Tetragonal Sc5PdZn4 from first principles

Sc5PdZn4 was built from Sc5PdGa4 (P4/mmm) by replacing Ga by Ge, then replacing Ge by Zn.

How was it computed?
The geometry is from r2SCAN (our DFT code, 500 eV cutoff) under symmetry constraints. Single-point runs followed with the hybrid HSE06 (our DFT code). Values from PBEsol (our DFT code) and the machine-learned potential PET-OMAD-S follow a separate relaxation.

Computing times, on virtual CPUs of a shared AMD EPYC server
Method | k-points | One run
r2SCAN (our DFT code) | 10×10×2 | 55 s on 1 CPU
r2SCAN (GPAW) | 10×10×2 | not given
PBEsol (our DFT code) | 10×10×2 | 47 s on 1 CPU
r2SCAN+SOC (our DFT code) | 10×10×2 | 71 s on 2 CPUs
HISS (our DFT code) | 10×10×2 | 42 s on 6 CPUs
HSE06 (our DFT code) | 10×10×2 | 43 s on 6 CPUs
PET-OMAD-S | n/a | under 1 s on 1 CPU
One run is the wall time to compute the 10-atom cell from scratch, at fixed geometry with those k-points, plus any analysis of its bands, orbitals and charges, which differs between methods.

HSE06 tends to make a metal's bands too wide and its moments too large, so a GGA is often nearer to measurement. The density of states is a broadened average over interpolated bands, and can be 20% or more from the value at the Fermi level itself.

Where are the atoms?
data_Sc5PdZn4
_symmetry_space_group_name_H-M 'P4/mmm'
_symmetry_Int_Tables_number 123
_cell_length_a 3.329
_cell_length_b 3.329
_cell_length_c 16.552
_cell_angle_alpha 90
_cell_angle_beta 90
_cell_angle_gamma 90
loop_
_atom_site_label
_atom_site_fract_x
_atom_site_fract_y
_atom_site_fract_z
Sc1 0 0 0
Sc2 0 0 0.2011
Sc3 0 0 0.4026
Zn1 0.5 0.5 0.101
Zn2 0.5 0.5 0.3008
Pd1 0.5 0.5 0.5

What is known of its stability?
At 0 K, PBEsol finds no imaginary vibration at the zone centre.

What does the calculation predict?
Formation energy (eV/atom): r2SCAN gives −0.527, PBEsol gives −0.489, PET-OMAD-S gives −0.503
Volume per atom (Å³): r2SCAN gives 18.34, PBEsol gives 17.86, PET-OMAD-S gives 17.84
Bulk modulus (GPa): PET-OMAD-S gives 82
Density of states at E_F (states/eV per atom): r2SCAN gives 0.74, HSE06 gives 0.56, PBEsol gives 0.88
Highest phonon at Γ (cm⁻¹): PBEsol gives 249, PET-OMAD-S gives 240

It has no band gap in r2SCAN, and the states at the Fermi level are mainly Sc d. It has none in HISS or HSE06 either.